Relaxed structures: Ge5C

In Ge5C, every Ge atom was replaced by Si or Sn. Each began in the structure of Ge5C, and the atoms and the lattice relaxed within its symmetry.

Ge5C (P3m1), relaxed in WC (GPAW):
{"group": "P3m1", "cell": {"a": 3.776, "c": 9.36}, "sites": [["C", "1a", 0, 0, 0.2457], ["Ge", "1a", 0, 0, 0.0325], ["Ge", "1b", "1/3", "2/3", 0.3053], ["Ge", "1b", "1/3", "2/3", 0.5681], ["Ge", "1c", "2/3", "1/3", 0.6693], ["Ge", "1c", "2/3", "1/3", 0.9291]]}

Ge5C (P3m1), relaxed in vdW-DF2 (VASP):
{"group": "P3m1", "cell": {"a": 3.963, "c": 9.725}, "sites": [["C", "1a", 0, 0, 0.2417], ["Ge", "1a", 0, 0, 0.0321], ["Ge", "1b", "1/3", "2/3", 0.306], ["Ge", "1b", "1/3", "2/3", 0.5708], ["Ge", "1c", "2/3", "1/3", 0.6688], ["Ge", "1c", "2/3", "1/3", 0.9306]]}

Ge5C (P3m1), relaxed in r2SCAN+rVV10 (VASP):
{"group": "P3m1", "cell": {"a": 3.776, "c": 9.32}, "sites": [["C", "1a", 0, 0, 0.2453], ["Ge", "1a", 0, 0, 0.0308], ["Ge", "1b", "1/3", "2/3", 0.3065], ["Ge", "1b", "1/3", "2/3", 0.5692], ["Ge", "1c", "2/3", "1/3", 0.669], ["Ge", "1c", "2/3", "1/3", 0.9292]]}

Ge5C (P3m1), relaxed in HSE06 (our DFT code):
{"group": "P3m1", "cell": {"a": 3.775, "c": 9.328}, "sites": [["C", "1a", 0, 0, 0.2442], ["Ge", "1a", 0, 0, 0.0309], ["Ge", "1b", "1/3", "2/3", 0.3064], ["Ge", "1b", "1/3", "2/3", 0.5696], ["Ge", "1c", "2/3", "1/3", 0.6691], ["Ge", "1c", "2/3", "1/3", 0.9298]]}

Ge5C (P3m1), relaxed in LDA (CP2K):
{"group": "P3m1", "cell": {"a": 3.713, "c": 9.177}, "sites": [["C", "1a", 0, 0, 0.2442], ["Ge", "1a", 0, 0, 0.0308], ["Ge", "1b", "1/3", "2/3", 0.3068], ["Ge", "1b", "1/3", "2/3", 0.5696], ["Ge", "1c", "2/3", "1/3", 0.6689], ["Ge", "1c", "2/3", "1/3", 0.9297]]}

Si5C (P3m1), relaxed in WC (GPAW):
{"group": "P3m1", "cell": {"a": 3.577, "c": 9.002}, "sites": [["C", "1a", 0, 0, 0.2461], ["Si", "1a", 0, 0, 0.0337], ["Si", "1b", "1/3", "2/3", 0.3062], ["Si", "1b", "1/3", "2/3", 0.5664], ["Si", "1c", "2/3", "1/3", 0.6693], ["Si", "1c", "2/3", "1/3", 0.9283]]}

Si5C (P3m1), relaxed in vdW-DF2 (VASP):
{"group": "P3m1", "cell": {"a": 3.69, "c": 9.081}, "sites": [["C", "1a", 0, 0, 0.2421], ["Si", "1a", 0, 0, 0.0287], ["Si", "1b", "1/3", "2/3", 0.3094], ["Si", "1b", "1/3", "2/3", 0.5714], ["Si", "1c", "2/3", "1/3", 0.668], ["Si", "1c", "2/3", "1/3", 0.9303]]}

Si5C (P3m1), relaxed in r2SCAN+rVV10 (VASP):
{"group": "P3m1", "cell": {"a": 3.589, "c": 8.961}, "sites": [["C", "1a", 0, 0, 0.245], ["Si", "1a", 0, 0, 0.0315], ["Si", "1b", "1/3", "2/3", 0.3076], ["Si", "1b", "1/3", "2/3", 0.5682], ["Si", "1c", "2/3", "1/3", 0.6688], ["Si", "1c", "2/3", "1/3", 0.9289]]}

Sn5C (P3m1), relaxed in WC (GPAW):
{"group": "P3m1", "cell": {"a": 4.227, "c": 10.855}, "sites": [["C", "1a", 0, 0, 0.2484], ["Sn", "1a", 0, 0, 0.0476], ["Sn", "1b", "1/3", "2/3", 0.2947], ["Sn", "1b", "1/3", "2/3", 0.5573], ["Sn", "1c", "2/3", "1/3", 0.6728], ["Sn", "1c", "2/3", "1/3", 0.9293]]}

Sn5C (P3m1), relaxed in vdW-DF2 (VASP):
{"group": "P3m1", "cell": {"a": 4.492, "c": 11.336}, "sites": [["C", "1a", 0, 0, 0.2439], ["Sn", "1a", 0, 0, 0.0461], ["Sn", "1b", "1/3", "2/3", 0.2964], ["Sn", "1b", "1/3", "2/3", 0.5616], ["Sn", "1c", "2/3", "1/3", 0.6713], ["Sn", "1c", "2/3", "1/3", 0.9306]]}

Sn5C (P3m1), relaxed in r2SCAN+rVV10 (VASP):
{"group": "P3m1", "cell": {"a": 4.264, "c": 10.806}, "sites": [["C", "1a", 0, 0, 0.2478], ["Sn", "1a", 0, 0, 0.0447], ["Sn", "1b", "1/3", "2/3", 0.2964], ["Sn", "1b", "1/3", "2/3", 0.5599], ["Sn", "1c", "2/3", "1/3", 0.6717], ["Sn", "1c", "2/3", "1/3", 0.9295]]}

Sn5C (P3m1), relaxed in HSE06 (our DFT code):
{"group": "P3m1", "cell": {"a": 4.28, "c": 10.768}, "sites": [["C", "1a", 0, 0, 0.2462], ["Sn", "1a", 0, 0, 0.0431], ["Sn", "1b", "1/3", "2/3", 0.2971], ["Sn", "1b", "1/3", "2/3", 0.562], ["Sn", "1c", "2/3", "1/3", 0.6713], ["Sn", "1c", "2/3", "1/3", 0.9303]]}

Sn5C (P3m1), relaxed in LDA (CP2K):
{"group": "P3m1", "cell": {"a": 4.195, "c": 10.552}, "sites": [["C", "1a", 0, 0, 0.246], ["Sn", "1a", 0, 0, 0.0423], ["Sn", "1b", "1/3", "2/3", 0.2982], ["Sn", "1b", "1/3", "2/3", 0.5621], ["Sn", "1c", "2/3", "1/3", 0.6708], ["Sn", "1c", "2/3", "1/3", 0.9306]]}

Si5C (P3m1), held on the lattice of Ge5C, relaxed in WC (GPAW):
{"group": "P3m1", "cell": {"a": 3.776, "c": 9.36}, "sites": [["C", "1a", 0, 0, 0.2407], ["Si", "1a", 0, 0, 0.0313], ["Si", "1b", "1/3", "2/3", 0.307], ["Si", "1b", "1/3", "2/3", 0.5711], ["Si", "1c", "2/3", "1/3", 0.6681], ["Si", "1c", "2/3", "1/3", 0.9318]]}

Si5C (P3m1), held on the lattice of Ge5C, relaxed in vdW-DF2 (VASP):
{"group": "P3m1", "cell": {"a": 3.963, "c": 9.726}, "sites": [["C", "1a", 0, 0, 0.2342], ["Si", "1a", 0, 0, 0.029], ["Si", "1b", "1/3", "2/3", 0.3085], ["Si", "1b", "1/3", "2/3", 0.5758], ["Si", "1c", "2/3", "1/3", 0.6677], ["Si", "1c", "2/3", "1/3", 0.9347]]}

Si5C (P3m1), held on the lattice of Ge5C, relaxed in r2SCAN+rVV10 (VASP):
{"group": "P3m1", "cell": {"a": 3.776, "c": 9.32}, "sites": [["C", "1a", 0, 0, 0.2401], ["Si", "1a", 0, 0, 0.0299], ["Si", "1b", "1/3", "2/3", 0.3083], ["Si", "1b", "1/3", "2/3", 0.572], ["Si", "1c", "2/3", "1/3", 0.668], ["Si", "1c", "2/3", "1/3", 0.9318]]}

Si5C (P3m1), held on the lattice of Ge5C, relaxed in HSE06 (our DFT code):
{"group": "P3m1", "cell": {"a": 3.775, "c": 9.328}, "sites": [["C", "1a", 0, 0, 0.2401], ["Si", "1a", 0, 0, 0.0302], ["Si", "1b", "1/3", "2/3", 0.3078], ["Si", "1b", "1/3", "2/3", 0.5718], ["Si", "1c", "2/3", "1/3", 0.668], ["Si", "1c", "2/3", "1/3", 0.9321]]}

Si5C (P3m1), held on the lattice of Ge5C, relaxed in LDA (CP2K):
{"group": "P3m1", "cell": {"a": 3.713, "c": 9.177}, "sites": [["C", "1a", 0, 0, 0.2411], ["Si", "1a", 0, 0, 0.0309], ["Si", "1b", "1/3", "2/3", 0.3074], ["Si", "1b", "1/3", "2/3", 0.5709], ["Si", "1c", "2/3", "1/3", 0.6682], ["Si", "1c", "2/3", "1/3", 0.9316]]}
